Computed properties of GePb3C3Sn (Cm)

This crystal was built from GeSi3C3Sn (Cm; itself made from SiC by substitution) by replacing Si by Pb.

Structure relaxed by PBEsol in the program GPAW. Relaxed separately: the machine-learned potential PET-OMAD-S.

Computing times, on virtual CPUs of a shared server
Method | k-points | One run
PBEsol (GPAW) | 8×8×8 | 2.2 min on 8 CPUs
PET-OMAD-S | n/a | under 1 s on 1 CPU
One run is the wall time to compute the 8-atom cell from scratch, at fixed geometry with those k-points, plus any analysis of its bands, orbitals and charges, which differs between methods.

The density of states is a broadened average over interpolated bands, and can be 20% or more from the value at the Fermi level itself. The formation energy's elemental references include diamond-cubic C.

The crystal is monoclinic (Cm). Its primitive cell in extended XYZ format, in Å:
8
Lattice="3.896 3.8671 -0.0708 3.896 -3.8671 -0.0708 -3.9396 0 -5.3383" pbc="T T T"
C 3.828 0 -0.116
C 1.932 1.874 -2.706
C 1.932 -1.874 -2.706
Pb 5.633 0 -1.53
Pb -0.045 1.738 -3.953
Pb -0.045 -1.738 -3.953
Ge 0.068 0 -0.037
Sn 2.148 0 -1.51

At 0 K, PET-OMAD-S finds no imaginary vibration in a supercell of 64 atoms. In PBEsol it is unstable against its elements.

Property | Method and value
Formation energy (eV/atom) | PBEsol gives 1.115, PET-OMAD-S gives 1.142
Volume per atom (Å³) | PBEsol gives 20.38, PET-OMAD-S gives 20.46
Bulk modulus (GPa) | PET-OMAD-S gives 79
Density of states within 0.4 eV of E_F (states/eV per atom) | PBEsol gives 0.09

It has no band gap in PBEsol.